Computed properties of HfAsN (P4/nmm)

HfAsN was modelled from HfAsP (P4/nmm) by replacing P by N.

The geometry is from r2SCAN (our DFT code, 500 eV cutoff) under symmetry constraints. Values from PBEsol (our DFT code), the machine-learned potential PET-MAD-S 1.6 and TM (VASP) follow a separate relaxation.

Computing times, on virtual CPUs of a shared AMD EPYC server
Method | k-points | One run
r2SCAN (our DFT code) | 11×11×5 | 43 s on 1 CPU
PBEsol (our DFT code) | 11×11×5 | 25 s on 1 CPU
TPSS (VASP) | 11×11×5 | not given
TM (VASP) | 11×11×5 | not given
HSE06 (our DFT code) | 9×9×4 | 35 s on 4 CPUs
PET-MAD-S 1.6 | n/a | under 1 s on 1 CPU
One run is the wall time to compute the 6-atom cell from scratch, at fixed geometry with those k-points, plus any analysis of its bands, orbitals and charges, which differs between methods.

The cell's proportions changed by 28% as it relaxed. A machine-learned potential finds that this structure, once disturbed, distorts and gains at least 39 meV per atom. TM is Tao and Mo's meta-GGA, which comes from an expansion of the density matrix. The density of states is a broadened average over interpolated bands, and can be 20% or more from the value at the Fermi level itself.

Formation energy (eV/atom): r2SCAN gives −1.251, PBEsol gives −1.147, PET-MAD-S 1.6 gives −1.281, TM gives −1.159
Volume per atom (Å³): r2SCAN gives 16.61, PBEsol gives 16.11, PET-MAD-S 1.6 gives 16.71, TM gives 16.01
Density of states at E_F (states/eV per atom): r2SCAN gives 0.11, PBEsol gives 0.11, TM gives 0.09
Highest phonon at Γ (cm⁻¹): r2SCAN gives 689, PBEsol gives 689, PET-MAD-S 1.6 gives 667

It has no band gap in r2SCAN, and the states at the Fermi level are mainly As p. It has none in HSE06 either.

At 0 K, r2SCAN finds it unstable, with imaginary vibration at the zone centre (down to 213i cm⁻¹).

{"space_group": "P4/nmm (No. 129, origin choice 1)", "abc_angstrom": [3.862, 3.862, 6.681], "angles": [90, 90, 90], "sites": [["N", "2a", 0, 0, 0], ["As", "2c", 0, 0.5, 0.4609], ["Hf", "2c", 0.5, 0, 0.1305]]}